Relaxed structures: MgGeO3

Superlattices of MgGeO3 and MgTiO3 were built with (001) interfaces. Each has n planes of Ge and then n of Ti, and n was varied. Each stands free: its atoms and lattice relaxed, so the two kinds of layer share one in-plane lattice. The two pure crystals are given unstrained, in the same structure.

Mg2TiGeO6 (C2/m), 1 + 1 superlattice, relaxed in HSE06 (VASP):
{"group": "C2/m", "cell": {"a": 9.354, "b": 2.835, "c": 7.071, "beta": 93.04}, "sites": [["Ge", "2c", 0, 0, 0.5], ["Mg", "4i", 0.2409, 0.5, 0.7344], ["O", "4i", 0.0857, 0, 0.7478], ["O", "4i", 0.1296, 0.5, 0.4477], ["O", "4i", 0.1308, 0.5, 0.0792], ["Ti", "2a", 0, 0, 0]]}

Mg2TiGeO6 (C2/m), 1 + 1 superlattice, relaxed in PBEsol (Quantum ESPRESSO):
{"group": "C2/m", "cell": {"a": 9.364, "b": 2.846, "c": 7.091, "beta": 92.91}, "sites": [["Ge", "2c", 0, 0, 0.5], ["Mg", "4i", 0.2414, 0.5, 0.7361], ["O", "4i", 0.0857, 0, 0.7486], ["O", "4i", 0.1311, 0.5, 0.4474], ["O", "4i", 0.1314, 0.5, 0.0791], ["Ti", "2a", 0, 0, 0]]}

Mg2TiGeO6 (C2/m), 1 + 1 superlattice, relaxed in r2SCAN (VASP):
{"group": "C2/m", "cell": {"a": 9.353, "b": 2.842, "c": 7.088, "beta": 93.02}, "sites": [["Ge", "2c", 0, 0, 0.5], ["Mg", "4i", 0.2417, 0.5, 0.7343], ["O", "4i", 0.0865, 0, 0.7476], ["O", "4i", 0.1306, 0.5, 0.4473], ["O", "4i", 0.132, 0.5, 0.0802], ["Ti", "2a", 0, 0, 0]]}

Mg2TiGeO6 (Amm2), 2 + 2 superlattice, relaxed in PBEsol (Quantum ESPRESSO):
{"group": "Amm2", "cell": {"a": 14.144, "b": 2.845, "c": 9.36}, "sites": [["Ge", "4c", 0.1231, 0, 0.0071], ["Mg", "2a", 0, 0, 0.2692], ["Mg", "2b", 0.5, 0, 0.2475], ["Mg", "4c", 0.2406, 0, 0.7419], ["O", "2a", 0, 0, 0.9251], ["O", "2b", 0.5, 0, 0.9027], ["O", "4c", 0.0941, 0, 0.6394], ["O", "4c", 0.1504, 0, 0.3745], ["O", "4c", 0.2462, 0, 0.0859], ["O", "4c", 0.3352, 0, 0.3631], ["O", "4c", 0.4097, 0, 0.6232], ["Ti", "4c", 0.3734, 0, 0.9926]]}

Mg2TiGeO6 (Amm2), 2 + 2 superlattice, relaxed in r2SCAN (VASP):
{"group": "Amm2", "cell": {"a": 14.137, "b": 2.841, "c": 9.347}, "sites": [["Ge", "4c", 0.1227, 0, 0.0073], ["Mg", "2a", 0, 0, 0.2693], ["Mg", "2b", 0.5, 0, 0.2466], ["Mg", "4c", 0.2392, 0, 0.7422], ["O", "2a", 0, 0, 0.9252], ["O", "2b", 0.5, 0, 0.9012], ["O", "4c", 0.0935, 0, 0.639], ["O", "4c", 0.1502, 0, 0.3752], ["O", "4c", 0.2452, 0, 0.0868], ["O", "4c", 0.3343, 0, 0.3624], ["O", "4c", 0.4097, 0, 0.6234], ["Ti", "4c", 0.3729, 0, 0.9924]]}

MgTiO3 (Cmcm), unstable to distortion according to a learned potential, relaxed in HSE06 (VASP):
{"group": "Cmcm", "cell": {"a": 2.859, "b": 9.36, "c": 7.166}, "sites": [["Mg", "4c", 0, 0.2572, 0.75], ["O", "4c", 0, 0.0894, 0.25], ["O", "8f", 0, 0.3698, 0.0699], ["Ti", "4a", 0, 0, 0]]}
